Relaxed structures: SnGe3

One point defect at a time was put into SnGe3: Ge vacancy (next to 1 Ge and 3 Sn); Ge vacancy (next to 4 Ge). The perfect cell has 36 atoms. Its lattice was held, and the atoms relaxed.

SnGe3 (P3m1), relaxed in LDA (VASP):
{"group": "P3m1", "cell": {"a": 4.115, "c": 6.814}, "sites": [["Ge", "1a", 0, 0, 0.0493], ["Ge", "1b", "1/3", "2/3", 0.5781], ["Ge", "1b", "1/3", "2/3", 0.9372], ["Sn", "1a", 0, 0, 0.4353]]}

A neutral Ge vacancy (next to 1 Ge and 3 Sn) in SnGe3 (P3m1), 36-atom cell, relaxed in LDA (VASP):
{"group": "R3m", "cell": {"a": 12.346, "c": 20.441}, "sites": [["Ge", "3a", 0, 0, 0.0877], ["Ge", "3a", 0, 0, 0.4057], ["Ge", "3a", 0, 0, 0.6389], ["Ge", "3a", 0, 0, 0.7587], ["Ge", "3a", 0, 0, 0.9683], ["Ge", "9b", 0.2152, 0.1076, 0.4597], ["Ge", "9b", 0.2197, 0.1099, 0.1301], ["Ge", "9b", 0.2213, 0.4425, 0.4604], ["Ge", "18c", 0.0005, 0.3355, 0.7574], ["Ge", "18c", 0.0106, 0.3401, 0.97], ["Sn", "9b", 0.1767, 0.0883, 0.2611], ["Sn", "9b", 0.2215, 0.4429, 0.5891], ["Sn", "9b", 0.2219, 0.4438, 0.257]]}

A neutral Ge vacancy (next to 1 Ge and 3 Sn) in SnGe3 (P3m1), 36-atom cell, relaxed in PBE (CP2K):
{"group": "R3m", "cell": {"a": 12.723, "c": 21.029}, "sites": [["Ge", "3a", 0, 0, 0.0745], ["Ge", "3a", 0, 0, 0.3053], ["Ge", "3a", 0, 0, 0.425], ["Ge", "3a", 0, 0, 0.6346], ["Ge", "3a", 0, 0, 0.7538], ["Ge", "9b", 0.2161, 0.108, 0.1269], ["Ge", "9b", 0.2194, 0.1097, 0.7961], ["Ge", "9b", 0.2213, 0.4426, 0.127], ["Ge", "18c", 0.0003, 0.3354, 0.4239], ["Ge", "18c", 0.0094, 0.3396, 0.6368], ["Sn", "9b", 0.1806, 0.0903, 0.9271], ["Sn", "9b", 0.2218, 0.4436, 0.2558], ["Sn", "9b", 0.222, 0.4439, 0.9244]]}

A neutral Ge vacancy (next to 4 Ge) in SnGe3 (P3m1), 36-atom cell, relaxed in LDA (VASP):
{"group": "R3m", "cell": {"a": 12.346, "c": 20.441}, "sites": [["Ge", "3a", 0, 0, 0.0841], ["Ge", "3a", 0, 0, 0.4018], ["Ge", "3a", 0, 0, 0.6357], ["Ge", "3a", 0, 0, 0.7554], ["Ge", "3a", 0, 0, 0.9647], ["Ge", "9b", 0.2149, 0.1074, 0.4564], ["Ge", "9b", 0.2195, 0.1097, 0.1267], ["Ge", "9b", 0.2212, 0.4423, 0.4568], ["Ge", "18c", 0.0005, 0.3357, 0.754], ["Ge", "18c", 0.0105, 0.34, 0.9667], ["Sn", "9b", 0.1769, 0.0885, 0.2577], ["Sn", "9b", 0.2214, 0.4428, 0.5855], ["Sn", "9b", 0.2219, 0.4438, 0.2536]]}

A neutral Ge vacancy (next to 4 Ge) in SnGe3 (P3m1), 36-atom cell, relaxed in PBE (CP2K):
{"group": "R3m", "cell": {"a": 12.723, "c": 21.029}, "sites": [["Ge", "3a", 0, 0, 0.071], ["Ge", "3a", 0, 0, 0.302], ["Ge", "3a", 0, 0, 0.4216], ["Ge", "3a", 0, 0, 0.6313], ["Ge", "3a", 0, 0, 0.7504], ["Ge", "9b", 0.216, 0.108, 0.1235], ["Ge", "9b", 0.2195, 0.1098, 0.7927], ["Ge", "9b", 0.2213, 0.4426, 0.1237], ["Ge", "18c", 0.0002, 0.3354, 0.4205], ["Ge", "18c", 0.0093, 0.3396, 0.6333], ["Sn", "9b", 0.1807, 0.0904, 0.9237], ["Sn", "9b", 0.2218, 0.4436, 0.2524], ["Sn", "9b", 0.222, 0.4439, 0.921]]}
